Relaxed structures: SnGe4S2Te3

Films of SnGe4S2Te3 with (11-20) faces were cut to different thicknesses. Each has the bulk's composition, and bare surfaces. Indices refer to the conventional cell of the ordered crystal (R3m). The in-plane lattice was held at the bulk's, and all atoms relaxed.

SnGe4S2Te3 (R3m), relaxed in PBEsol (VASP):
{"group": "R3m", "cell": {"a": 4.067, "c": 50.831}, "sites": [["Ge", "3a", 0, 0, 0.0004], ["Ge", "3a", 0, 0, 0.1974], ["Ge", "3a", 0, 0, 0.4042], ["Ge", "3a", 0, 0, 0.7936], ["S", "3a", 0, 0, 0.1042], ["S", "3a", 0, 0, 0.8981], ["Sn", "3a", 0, 0, 0.5921], ["Te", "3a", 0, 0, 0.3032], ["Te", "3a", 0, 0, 0.5], ["Te", "3a", 0, 0, 0.7067]]}

The (11-20) surface of SnGe4S2Te3 (R3m), 4.1 Å film, relaxed in r2SCAN (VASP):
20
Lattice="18.2363 0.1477 0 -0.9709 7.0051 0 0 0 15.0336" pbc="T T F"
Sn 14.151 1.042 6.524
Te 1.954 1.41 6.484
Ge 10.117 4.95 6.532
Te 15.815 5.719 6.544
Ge 2.817 6.362 6.568
Te 8.256 6.968 6.567
Ge 6.705 2.367 6.711
Ge -0.441 3.654 6.821
S 5.039 4.022 7.143
S 12.309 2.699 7.216
S 11.824 6.202 7.818
S 5.524 0.519 7.89
Ge 0.044 0.151 8.212
Ge 6.22 5.869 8.322
Ge 10.603 1.448 8.502
Te 16.301 2.216 8.489
Ge 3.302 2.859 8.465
Te 8.741 3.466 8.466
Sn 13.666 4.545 8.51
Te 1.468 4.912 8.55

The (11-20) surface of SnGe4S2Te3 (R3m), 4.1 Å film, relaxed in PBEsol (VASP):
20
Lattice="17.1054 0.0001 0 -0.9672 6.978 0 0 0 15.0336" pbc="T T F"
Te 1.775 1.446 6.361
Te 14.707 5.53 6.423
Sn 13.353 0.889 6.521
Te 7.596 6.882 6.488
Ge 9.487 4.803 6.586
Ge 6.331 2.196 6.743
Ge 2.682 6.335 6.695
Ge -0.391 3.577 6.929
S 4.651 4.06 6.884
S 11.464 2.663 7.11
S 10.98 6.152 7.924
Ge 0.093 0.088 8.105
S 5.135 0.571 8.149
Ge 3.166 2.846 8.339
Ge 5.848 5.685 8.291
Ge 9.971 1.314 8.447
Te 8.08 3.393 8.545
Sn 12.869 4.378 8.513
Te 15.19 2.041 8.611
Te 1.291 4.935 8.673

The (11-20) surface of SnGe4S2Te3 (R3m), 6.1 Å film, relaxed in r2SCAN (VASP):
30
Lattice="18.2363 0.1477 0 -0.9709 7.0051 0 0 0 17.0672" pbc="T T F"
Te 16.042 5.737 6.426
Sn 13.926 0.851 6.523
Te 2.018 1.37 6.476
Te 8.327 7.042 6.465
Ge 6.576 2.393 6.728
S 12.483 2.773 6.71
Ge 17.598 3.763 6.703
Ge 10.121 5.254 6.699
S 5.29 4.153 6.766
Ge 2.889 6.61 6.78
S 5.288 0.7 8.534
Ge 10.691 1.397 8.534
Te 16.018 2.001 8.534
Ge 3.302 2.746 8.534
Te 8.605 3.486 8.534
Sn 13.758 4.168 8.534
Te 1.248 4.827 8.534
Ge 6.467 5.433 8.534
S 11.588 6.31 8.534
Ge -0.864 6.916 8.534
Ge 6.576 2.393 10.34
S 5.29 4.153 10.301
Ge 2.889 6.61 10.287
S 12.483 2.773 10.357
Ge 17.598 3.763 10.365
Ge 10.121 5.254 10.368
Sn 13.926 0.851 10.544
Te 2.018 1.37 10.591
Te 16.042 5.737 10.641
Te 8.327 7.042 10.602

The (11-20) surface of SnGe4S2Te3 (R3m), 6.1 Å film, relaxed in PBEsol (VASP):
30
Lattice="17.1054 0.0001 0 -0.9672 6.978 0 0 0 17.0672" pbc="T T F"
Te 14.898 5.517 6.445
Sn 13.018 0.688 6.451
Te 1.81 1.286 6.48
Te 7.618 6.917 6.483
Ge 9.502 5.188 6.645
Ge 6.196 2.331 6.714
S 11.535 2.609 6.748
Ge 16.493 3.541 6.735
S 4.748 4 6.804
Ge 2.732 6.548 6.773
S 5.137 0.77 8.534
Ge 10.129 1.408 8.534
Te 15.011 1.825 8.534
Ge 3.279 2.755 8.534
Te 8.128 3.514 8.534
Sn 12.946 4.106 8.534
Te 1.239 4.814 8.534
Ge 6.069 5.54 8.534
S 10.905 6.251 8.534
Ge -0.765 6.906 8.534
S 11.535 2.609 10.319
Ge 16.493 3.541 10.332
S 4.748 4 10.264
Ge 2.732 6.548 10.294
Ge 6.196 2.331 10.353
Ge 9.502 5.188 10.422
Sn 13.018 0.688 10.616
Te 1.81 1.286 10.587
Te 14.898 5.517 10.622
Te 7.618 6.917 10.584

The (11-20) surface of SnGe4S2Te3 (R3m), 8.1 Å film, relaxed in r2SCAN (VASP):
40
Lattice="18.2363 0.1477 0 -0.9709 7.0051 0 0 0 19.1008" pbc="T T F"
Te 15.801 5.7 6.343
Sn 14.099 0.977 6.432
Te 1.984 1.381 6.394
Te 8.228 6.992 6.421
Ge -0.483 3.663 6.548
Ge 10.161 5.043 6.493
Ge 2.893 6.414 6.519
Ge 6.627 2.366 6.616
S 12.363 2.74 6.914
S 5.091 4.086 6.935
S 11.788 6.231 7.926
S 5.508 0.561 7.956
Ge 0.027 0.077 8.11
Ge 6.279 5.841 8.185
Ge 10.576 1.44 8.329
Te 16.364 2.249 8.301
Ge 3.295 2.829 8.332
Te 8.711 3.489 8.339
Sn 13.708 4.451 8.308
Te 1.398 4.852 8.366
Te 1.883 1.349 10.735
Sn 14.194 0.949 10.792
Ge 10.091 4.942 10.772
Te 15.879 5.751 10.799
Ge 2.81 6.332 10.769
Te 8.225 6.991 10.762
Ge 6.764 2.338 10.916
Ge -0.458 3.579 10.991
S 5.023 4.063 11.145
S 12.273 2.728 11.175
S 5.577 0.584 12.166
S 11.877 6.242 12.186
Ge 6.142 5.869 12.485
Ge 0.002 0.16 12.553
Ge 10.646 1.54 12.608
Ge 3.379 2.911 12.581
Te 8.713 3.489 12.679
Sn 13.613 4.48 12.668
Te 1.499 4.883 12.707
Te 16.287 2.198 12.758

The (11-20) surface of SnGe4S2Te3 (R3m), 8.1 Å film, relaxed in PBEsol (VASP):
40
Lattice="17.1054 0.0001 0 -0.9672 6.978 0 0 0 19.1008" pbc="T T F"
Te 1.822 1.377 6.345
Te 14.717 5.508 6.269
Te 7.577 6.933 6.397
Sn 13.234 0.748 6.568
S 11.467 2.664 6.721
Ge -0.442 3.578 6.666
Ge 9.544 5.019 6.734
Ge 6.208 2.188 6.78
S 4.674 4.068 6.783
Ge 2.766 6.409 6.793
Ge 0.093 0.016 8.071
Ge 5.916 5.67 8.245
Ge 10.023 1.401 8.259
Ge 3.203 2.833 8.292
Sn 12.88 4.219 8.304
S 10.968 6.215 8.34
S 5.132 0.628 8.403
Te 15.238 2.054 8.464
Te 8.052 3.435 8.498
Te 1.206 4.82 8.535
Te 1.69 1.331 10.566
Te 14.755 5.543 10.637
Te 7.569 6.924 10.603
S 4.648 4.117 10.697
Sn 13.363 0.729 10.796
S 11.451 2.726 10.76
Ge 9.539 4.89 10.842
Ge 2.72 6.322 10.809
Ge 6.4 2.181 10.856
Ge -0.391 3.505 11.03
S 5.158 0.579 12.318
Ge 3.25 2.92 12.307
Ge 5.724 5.677 12.321
Ge 0.042 0.089 12.435
Ge 10.028 1.53 12.367
S 10.983 6.153 12.38
Sn 12.75 4.237 12.533
Te 8.06 3.444 12.704
Te 15.2 2.019 12.832
Te 1.339 4.866 12.756
